Relaxed structures: Yb3Co

Films of Yb3Co with (100) faces were cut to different thicknesses. Each has the bulk's composition, and bare surfaces. The in-plane lattice was held at the bulk's, and all atoms relaxed.

Yb3Co (Pnma), relaxed in r2SCAN:
{"group": "Pnma", "cell": {"a": 7.236, "b": 9.049, "c": 6.121}, "sites": [["Co", "4c", 0.1229, 0.75, 0.4541], ["Yb", "4c", 0.0401, 0.25, 0.1375], ["Yb", "8d", 0.1723, 0.0659, 0.6576]]}

Yb3Co (Pnma), relaxed in PBEsol:
{"group": "Pnma", "cell": {"a": 7.146, "b": 8.912, "c": 6.0}, "sites": [["Co", "4c", 0.1219, 0.75, 0.4498], ["Yb", "4c", 0.0382, 0.25, 0.1353], ["Yb", "8d", 0.1731, 0.0646, 0.6563]]}

The (100) surface of Yb3Co (Pnma), 3.6 Å film, spin-polarized, relaxed in r2SCAN:
8
Lattice="9.0487 0 0 0 6.1209 0 0 0 15.475" pbc="T T F"
Yb 4.546 3.06 6.089
Yb 9.028 3.06 6.089
Yb 2.262 0 7.718
Co 2.262 3.06 7.712
Yb 6.787 0 7.757
Co 6.787 3.06 7.763
Yb 0.021 3.06 9.386
Yb 4.503 3.06 9.386

The (100) surface of Yb3Co (Pnma), 3.6 Å film, spin-polarized, relaxed in PBEsol:
8
Lattice="8.9127 0 0 0 5.9998 0 0 0 15.475" pbc="T T F"
Yb 4.457 3 6.14
Yb 8.912 3 6.14
Yb 2.228 0 7.736
Yb 6.685 0 7.739
Co 2.228 3 7.736
Co 6.685 3 7.739
Yb 0.001 3 9.335
Yb 4.455 3 9.335

The (100) surface of Yb3Co (Pnma), 7.1 Å film, relaxed in r2SCAN:
16
Lattice="9.0487 0 0 0 6.1209 0 0 0 19.048" pbc="T T F"
Yb 0 3.443 6.617
Yb 4.524 3.443 6.617
Yb 6.787 0.215 7.563
Yb 2.262 0.551 7.563
Co 2.262 3.244 8.512
Co 6.787 3.642 8.512
Yb 4.723 1.913 9.524
Yb 8.85 1.913 9.524
Yb 0.198 4.973 9.524
Yb 4.326 4.973 9.524
Co 6.787 0.184 10.536
Co 2.262 0.582 10.536
Yb 2.262 3.275 11.485
Yb 6.787 3.611 11.485
Yb 0 0.383 12.431
Yb 4.524 0.383 12.431

The (100) surface of Yb3Co (Pnma), 7.1 Å film, relaxed in PBEsol:
16
Lattice="8.9127 0 0 0 5.9998 0 0 0 19.048" pbc="T T F"
Yb 0 3.375 6.632
Yb 4.456 3.375 6.632
Yb 6.685 0.328 7.614
Yb 2.228 0.422 7.614
Co 2.228 3.327 8.474
Co 6.685 3.423 8.474
Yb 4.509 1.875 9.524
Yb 8.86 1.875 9.524
Yb 0.053 4.875 9.524
Yb 4.403 4.875 9.524
Co 6.685 0.327 10.574
Co 2.228 0.423 10.574
Yb 2.228 3.328 11.434
Yb 6.685 3.422 11.434
Yb 0 0.375 12.416
Yb 4.456 0.375 12.416

The (100) surface of Yb3Co (Pnma), 10.7 Å film, relaxed in r2SCAN:
24
Lattice="9.0487 0 0 0 6.1209 0 0 0 22.6211" pbc="T T F"
Yb 0.313 3.537 6.363
Yb 4.212 3.537 6.363
Co 6.787 2.793 7.285
Yb 2.262 0.579 7.455
Yb 6.787 5.524 7.847
Co 2.262 3.355 8.341
Yb 5.126 2.143 9.176
Yb 8.447 2.143 9.176
Yb 0.569 5.119 10.035
Yb 3.955 5.119 10.035
Co 6.787 0.259 10.475
Yb 2.262 2.168 10.891
Yb 6.787 3.953 11.73
Co 2.262 5.861 12.146
Yb 5.093 1.002 12.586
Yb 8.48 1.002 12.586
Yb 0.602 3.978 13.446
Yb 3.922 3.978 13.446
Co 6.787 2.766 14.28
Yb 2.262 0.597 14.774
Yb 6.787 5.542 15.166
Co 2.262 3.328 15.336
Yb 4.837 2.584 16.258
Yb 8.736 2.584 16.258

The (100) surface of Yb3Co (Pnma), 10.7 Å film, relaxed in PBEsol:
24
Lattice="8.9127 0 0 0 5.9998 0 0 0 22.6211" pbc="T T F"
Yb 0.305 3.476 6.406
Yb 4.151 3.476 6.406
Co 6.685 2.74 7.314
Yb 2.228 0.569 7.517
Yb 6.685 5.441 7.866
Co 2.228 3.314 8.39
Yb 5.036 2.106 9.198
Yb 8.333 2.106 9.198
Yb 0.552 5.031 10.051
Yb 3.904 5.031 10.051
Co 6.685 0.265 10.48
Yb 2.228 2.141 10.911
Yb 6.685 3.859 11.71
Co 2.228 5.734 12.141
Yb 5.008 0.969 12.57
Yb 8.361 0.969 12.57
Yb 0.58 3.894 13.423
Yb 3.877 3.894 13.423
Co 6.685 2.686 14.232
Yb 2.228 0.559 14.755
Yb 6.685 5.431 15.105
Co 2.228 3.259 15.308
Yb 4.762 2.524 16.215
Yb 8.607 2.524 16.215

The (100) surface of Yb3Co (Pnma), 14.3 Å film, relaxed in r2SCAN:
32
Lattice="9.0487 0 0 0 6.1209 0 0 0 26.1941" pbc="T T F"
Yb 0.324 3.612 6.34
Yb 4.2 3.612 6.34
Co 6.787 2.853 7.258
Yb 2.262 0.644 7.439
Yb 6.787 5.569 7.828
Co 2.262 3.413 8.344
Yb 5.113 2.189 9.13
Yb 8.46 2.189 9.13
Yb 0.575 5.183 10.028
Yb 3.95 5.183 10.028
Co 6.787 0.325 10.434
Yb 2.262 2.261 10.938
Yb 6.787 3.993 11.64
Co 2.262 5.905 12.132
Yb 5.121 1.018 12.57
Yb 8.452 1.018 12.57
Yb 0.597 4.079 13.624
Yb 3.927 4.079 13.624
Co 6.787 2.844 14.062
Yb 2.262 0.932 14.554
Yb 6.787 5.322 15.256
Co 2.262 3.385 15.76
Yb 5.099 2.123 16.166
Yb 8.474 2.123 16.166
Yb 0.588 5.25 17.064
Yb 3.936 5.25 17.064
Co 6.787 0.352 17.85
Yb 2.262 2.508 18.366
Yb 6.787 3.705 18.755
Co 2.262 5.913 18.936
Yb 4.848 0.551 19.854
Yb 8.725 0.551 19.854

The (100) surface of Yb3Co (Pnma), 14.3 Å film, relaxed in PBEsol:
32
Lattice="8.9127 0 0 0 5.9998 0 0 0 26.1941" pbc="T T F"
Yb 0.314 3.537 6.404
Yb 4.142 3.537 6.404
Co 6.685 2.795 7.312
Yb 2.228 0.625 7.523
Yb 6.685 5.488 7.861
Co 2.228 3.362 8.41
Yb 5.023 2.15 9.18
Yb 8.346 2.15 9.18
Yb 0.556 5.087 10.061
Yb 3.9 5.087 10.061
Co 6.685 0.326 10.464
Yb 2.228 2.228 10.982
Yb 6.685 3.897 11.646
Co 2.228 5.756 12.144
Yb 5.034 0.987 12.574
Yb 8.335 0.987 12.574
Yb 0.578 3.987 13.62
Yb 3.879 3.987 13.62
Co 6.685 2.756 14.05
Yb 2.228 0.897 14.549
Yb 6.685 5.228 15.212
Co 2.228 3.326 15.73
Yb 5.012 2.087 16.133
Yb 8.357 2.087 16.133
Yb 0.566 5.15 17.014
Yb 3.89 5.15 17.014
Co 6.685 0.362 17.784
Yb 2.228 2.488 18.333
Yb 6.685 3.625 18.672
Co 2.228 5.795 18.882
Yb 4.771 0.537 19.79
Yb 8.598 0.537 19.79
